Monoclinic CsRbCdCa2O4 from first principles

This crystal was derived from Rb2CdZn2O4 (C2/m) by replacing 50% of the Rb by Cs in an ordered pattern, then replacing Zn by Ca.

How was it computed?
Structure relaxed by r2SCAN in our DFT code. Also run on that structure: the hybrid HSE06 (our DFT code).

Computing times, on virtual CPUs of a shared AMD EPYC server
Method | k-points | One run
r2SCAN (our DFT code) | 7×4×7 | 2.1 min on 1 CPU
r2SCAN+D4 (our DFT code) | 7×4×7 | 75 s on 1 CPU
mTASK (VASP) | 7×4×7 | not given
HSE06 (our DFT code) | 4×2×4 | 64 s on 1 CPU
DD-RSH-CAM (our DFT code) | 4×2×4 | 2 min on 1 CPU
One run is the wall time to compute the 9-atom cell from scratch, at fixed geometry with those k-points, plus any analysis of its bands, orbitals and charges, which differs between methods. One run of DD-RSH-CAM (our DFT code) leaves out the run for its permittivity.

An atom moved by 0.8 Å as the cell relaxed, so its bonds may not be those that it was built with. A machine-learned potential finds that this structure, once disturbed, distorts and gains at least 46 meV per atom.

Where are the atoms?
The crystal is monoclinic (Cm). Its primitive cell in extended XYZ format, in Å:
9
Lattice="0 3.659 0 -2.145 0 6.775 7.3281 -1.8295 -0.2531" pbc="T T T"
O 2.986 0 1.143
O 2.817 1.829 5.453
O 6.966 0 0.856
O -1.309 1.829 5.249
Ca 4.867 0 -0.093
Ca 1.888 1.829 0.506
Cs 0.552 0 3.653
Rb 4.303 1.829 3.034
Cd 4.991 1.829 6.033

What does the calculation predict?
Method | Band gap (eV) | Formation energy (eV/atom) | Volume per atom (Å³) | Harmonic-mean electron mass (m_e)
r2SCAN | 2.12 | −1.936 | 19.96 | 0.380
HSE06 | 2.85 | n/a | n/a | n/a

In r2SCAN the gap is indirect; the valence edge is mainly O p. mTASK in the program VASP disagrees on the harmonic-mean electron mass, giving 0.571 m_e. The hybrid DD-RSH-CAM in our DFT code disagrees on the band gap, giving 4.23 eV. Local-orbital LDA in the program SIESTA has no result, as its relaxation didn't settle in 14 steps. The machine-learned potential MACE-MPA-0+D3(BJ) has no result, as it relaxes the crystal to another structure.

What is known of its stability?
At 0 K, r2SCAN finds it unstable, with imaginary vibration at the zone centre (down to 67i cm⁻¹).